Relaxed structures: Cd2SnSiO6

In Cd2SnSiO6, one Sn atom in 4 was replaced by Al, Ga or Sb. All runs used one cell of 40 atoms, in which the atoms and the lattice relaxed.

Cd2SnSiO6 (R3), relaxed in r2SCAN:
{"group": "R3", "cell": {"a": 5.211, "c": 14.821}, "sites": [["Cd", "3a", 0, 0, 0.3693], ["Cd", "3a", 0, 0, 0.6351], ["O", "9b", 0.065, 0.3809, 0.9033], ["O", "9b", 0.069, 0.7146, 0.761], ["Si", "3a", 0, 0, 0.1588], ["Sn", "3a", 0, 0, 0.844]]}

Cd2SnSiO6 (R3), relaxed in PBEsol:
{"group": "R3", "cell": {"a": 5.218, "c": 14.763}, "sites": [["Cd", "3a", 0, 0, 0.3701], ["Cd", "3a", 0, 0, 0.6343], ["O", "9b", 0.0653, 0.3818, 0.9039], ["O", "9b", 0.0683, 0.714, 0.7604], ["Si", "3a", 0, 0, 0.1588], ["Sn", "3a", 0, 0, 0.844]]}

Cd2SnSiO6 (R3), relaxed in r2SCAN+D3(BJ):
{"group": "R3", "cell": {"a": 5.198, "c": 14.743}, "sites": [["Cd", "3a", 0, 0, 0.3695], ["Cd", "3a", 0, 0, 0.6355], ["O", "9b", 0.0647, 0.3812, 0.9034], ["O", "9b", 0.0694, 0.7151, 0.7606], ["Si", "3a", 0, 0, 0.1586], ["Sn", "3a", 0, 0, 0.8443]]}

Al substituting for Sn in Cd2SnSiO6 (R3), 1 in 4, spin-polarized, relaxed in r2SCAN:
{"group": "R3", "cell": {"a": 10.325, "c": 14.809}, "sites": [["Al", "3a", 0, 0, 0.1596], ["Cd", "3a", 0, 0, 0.3603], ["Cd", "3a", 0, 0, 0.6304], ["Cd", "9b", 0.0008, 0.4974, 0.6323], ["Cd", "9b", 0.1657, 0.824, 0.6998], ["O", "9b", 0.0266, 0.1669, 0.2364], ["O", "9b", 0.03, 0.3402, 0.096], ["O", "9b", 0.0327, 0.8552, 0.1007], ["O", "9b", 0.0329, 0.6805, 0.2383], ["O", "9b", 0.1406, 0.4616, 0.239], ["O", "9b", 0.1431, 0.136, 0.7629], ["O", "9b", 0.1567, 0.0254, 0.9054], ["O", "9b", 0.1569, 0.6935, 0.0956], ["Si", "3a", 0, 0, 0.8402], ["Si", "9b", 0.0098, 0.503, 0.8408], ["Sn", "9b", 0.0016, 0.5018, 0.156]]}

Al substituting for Sn in Cd2SnSiO6 (R3), 1 in 4, spin-polarized, relaxed in PBEsol:
{"group": "R3", "cell": {"a": 10.337, "c": 14.761}, "sites": [["Al", "3a", 0, 0, 0.16], ["Cd", "3a", 0, 0, 0.3607], ["Cd", "3a", 0, 0, 0.6294], ["Cd", "9b", 0.0008, 0.4975, 0.6317], ["Cd", "9b", 0.1657, 0.8238, 0.7006], ["O", "9b", 0.026, 0.1665, 0.237], ["O", "9b", 0.0299, 0.3396, 0.0956], ["O", "9b", 0.0326, 0.6804, 0.2388], ["O", "9b", 0.0326, 0.8552, 0.1002], ["O", "9b", 0.1411, 0.462, 0.2395], ["O", "9b", 0.1427, 0.1359, 0.7622], ["O", "9b", 0.1567, 0.025, 0.9057], ["O", "9b", 0.1576, 0.6941, 0.0952], ["Si", "3a", 0, 0, 0.8399], ["Si", "9b", 0.0101, 0.5032, 0.8408], ["Sn", "9b", 0.0019, 0.5019, 0.1559]]}

Al substituting for Sn in Cd2SnSiO6 (R3), 1 in 4, spin-polarized, relaxed in r2SCAN+D3(BJ):
{"group": "R3", "cell": {"a": 10.3, "c": 14.734}, "sites": [["Al", "3a", 0, 0, 0.1593], ["Cd", "3a", 0, 0, 0.3601], ["Cd", "3a", 0, 0, 0.6301], ["Cd", "9b", 0.001, 0.4976, 0.6323], ["Cd", "9b", 0.1658, 0.8241, 0.6996], ["O", "9b", 0.0264, 0.1667, 0.2366], ["O", "9b", 0.0299, 0.3403, 0.0958], ["O", "9b", 0.0329, 0.8553, 0.1004], ["O", "9b", 0.0331, 0.6807, 0.2387], ["O", "9b", 0.1403, 0.4614, 0.2394], ["O", "9b", 0.143, 0.1361, 0.7628], ["O", "9b", 0.1568, 0.0258, 0.9057], ["O", "9b", 0.1573, 0.6937, 0.0955], ["Si", "3a", 0, 0, 0.8403], ["Si", "9b", 0.0097, 0.5028, 0.8409], ["Sn", "9b", 0.0016, 0.502, 0.1558]]}

Ga substituting for Sn in Cd2SnSiO6 (R3), 1 in 4, spin-polarized, relaxed in r2SCAN:
{"group": "R3", "cell": {"a": 10.368, "c": 14.771}, "sites": [["Cd", "3a", 0, 0, 0.3596], ["Cd", "3a", 0, 0, 0.6311], ["Cd", "9b", 0.0005, 0.4989, 0.6316], ["Cd", "9b", 0.1674, 0.8272, 0.7], ["Ga", "3a", 0, 0, 0.1567], ["O", "9b", 0.0301, 0.1726, 0.2373], ["O", "9b", 0.031, 0.3424, 0.0957], ["O", "9b", 0.0339, 0.6789, 0.2388], ["O", "9b", 0.0349, 0.8506, 0.0991], ["O", "9b", 0.1417, 0.4633, 0.2392], ["O", "9b", 0.1425, 0.136, 0.7635], ["O", "9b", 0.1567, 0.0252, 0.9061], ["O", "9b", 0.1581, 0.6926, 0.0957], ["Si", "3a", 0, 0, 0.841], ["Si", "9b", 0.0054, 0.5013, 0.8409], ["Sn", "9b", 0.001, 0.5016, 0.156]]}

Ga substituting for Sn in Cd2SnSiO6 (R3), 1 in 4, spin-polarized, relaxed in PBEsol:
{"group": "R3", "cell": {"a": 10.381, "c": 14.719}, "sites": [["Cd", "3a", 0, 0, 0.3597], ["Cd", "3a", 0, 0, 0.6302], ["Cd", "9b", 0.0007, 0.4989, 0.6311], ["Cd", "9b", 0.1673, 0.8271, 0.7007], ["Ga", "3a", 0, 0, 0.1566], ["O", "9b", 0.0291, 0.1721, 0.2379], ["O", "9b", 0.031, 0.3418, 0.0954], ["O", "9b", 0.0336, 0.6791, 0.2394], ["O", "9b", 0.0348, 0.8502, 0.0983], ["O", "9b", 0.142, 0.4637, 0.2399], ["O", "9b", 0.1422, 0.1357, 0.7628], ["O", "9b", 0.1567, 0.0249, 0.9065], ["O", "9b", 0.159, 0.6933, 0.0954], ["Si", "3a", 0, 0, 0.8408], ["Si", "9b", 0.0057, 0.5014, 0.841], ["Sn", "9b", 0.0012, 0.5018, 0.1559]]}

Ga substituting for Sn in Cd2SnSiO6 (R3), 1 in 4, spin-polarized, relaxed in r2SCAN+D3(BJ):
{"group": "R3", "cell": {"a": 10.344, "c": 14.696}, "sites": [["Cd", "3a", 0, 0, 0.3594], ["Cd", "3a", 0, 0, 0.6308], ["Cd", "9b", 0.0006, 0.499, 0.6315], ["Cd", "9b", 0.1674, 0.8272, 0.6997], ["Ga", "3a", 0, 0, 0.1564], ["O", "9b", 0.0301, 0.1725, 0.2376], ["O", "9b", 0.031, 0.3424, 0.0956], ["O", "9b", 0.0342, 0.6789, 0.2392], ["O", "9b", 0.0349, 0.8505, 0.0989], ["O", "9b", 0.1414, 0.4631, 0.2396], ["O", "9b", 0.1424, 0.1361, 0.7633], ["O", "9b", 0.1567, 0.0254, 0.9064], ["O", "9b", 0.1584, 0.6928, 0.0956], ["Si", "3a", 0, 0, 0.8411], ["Si", "9b", 0.0053, 0.5012, 0.841], ["Sn", "9b", 0.0009, 0.5017, 0.1557]]}

Sb substituting for Sn in Cd2SnSiO6 (R3), 1 in 4, relaxed in r2SCAN:
{"group": "R3", "cell": {"a": 10.425, "c": 15.002}, "sites": [["Cd", "3a", 0, 0, 0.3717], ["Cd", "3a", 0, 0, 0.6322], ["Cd", "9b", 0.0009, 0.5001, 0.3645], ["Cd", "9b", 0.0015, 0.5015, 0.6309], ["O", "9b", 0.0289, 0.8462, 0.0985], ["O", "9b", 0.0329, 0.1737, 0.2379], ["O", "9b", 0.0335, 0.3411, 0.0971], ["O", "9b", 0.0347, 0.6787, 0.2376], ["O", "9b", 0.1427, 0.1343, 0.7637], ["O", "9b", 0.1435, 0.4649, 0.2377], ["O", "9b", 0.1536, 0.6911, 0.0954], ["O", "9b", 0.1558, 0.0235, 0.905], ["Sb", "3a", 0, 0, 0.1598], ["Si", "3a", 0, 0, 0.8407], ["Si", "9b", 0.1672, 0.8324, 0.1739], ["Sn", "9b", 0.1668, 0.3344, 0.4898]]}

Sb substituting for Sn in Cd2SnSiO6 (R3), 1 in 4, relaxed in PBEsol:
{"group": "R3", "cell": {"a": 10.445, "c": 14.923}, "sites": [["Cd", "3a", 0, 0, 0.3728], ["Cd", "3a", 0, 0, 0.6315], ["Cd", "9b", 0.0008, 0.5, 0.3651], ["Cd", "9b", 0.0014, 0.5015, 0.6299], ["O", "9b", 0.0294, 0.8453, 0.098], ["O", "9b", 0.033, 0.1743, 0.2388], ["O", "9b", 0.0336, 0.3407, 0.0964], ["O", "9b", 0.0345, 0.6783, 0.2383], ["O", "9b", 0.1421, 0.1342, 0.7632], ["O", "9b", 0.1439, 0.4654, 0.2382], ["O", "9b", 0.154, 0.6915, 0.0946], ["O", "9b", 0.1559, 0.0233, 0.9058], ["Sb", "3a", 0, 0, 0.1599], ["Si", "3a", 0, 0, 0.8408], ["Si", "9b", 0.1671, 0.8324, 0.1739], ["Sn", "9b", 0.1666, 0.3344, 0.4895]]}

Sb substituting for Sn in Cd2SnSiO6 (R3), 1 in 4, relaxed in r2SCAN+D3(BJ):
{"group": "R3", "cell": {"a": 10.402, "c": 14.912}, "sites": [["Cd", "3a", 0, 0, 0.3711], ["Cd", "3a", 0, 0, 0.6321], ["Cd", "9b", 0.0008, 0.5002, 0.3639], ["Cd", "9b", 0.0016, 0.5015, 0.6306], ["O", "9b", 0.0289, 0.8459, 0.0983], ["O", "9b", 0.0332, 0.1738, 0.2384], ["O", "9b", 0.0333, 0.3407, 0.097], ["O", "9b", 0.035, 0.6785, 0.238], ["O", "9b", 0.1424, 0.1345, 0.7636], ["O", "9b", 0.1432, 0.4648, 0.2381], ["O", "9b", 0.1539, 0.6913, 0.0952], ["O", "9b", 0.1559, 0.024, 0.9055], ["Sb", "3a", 0, 0, 0.1596], ["Si", "3a", 0, 0, 0.841], ["Si", "9b", 0.1672, 0.8324, 0.1741], ["Sn", "9b", 0.1667, 0.3344, 0.4893]]}
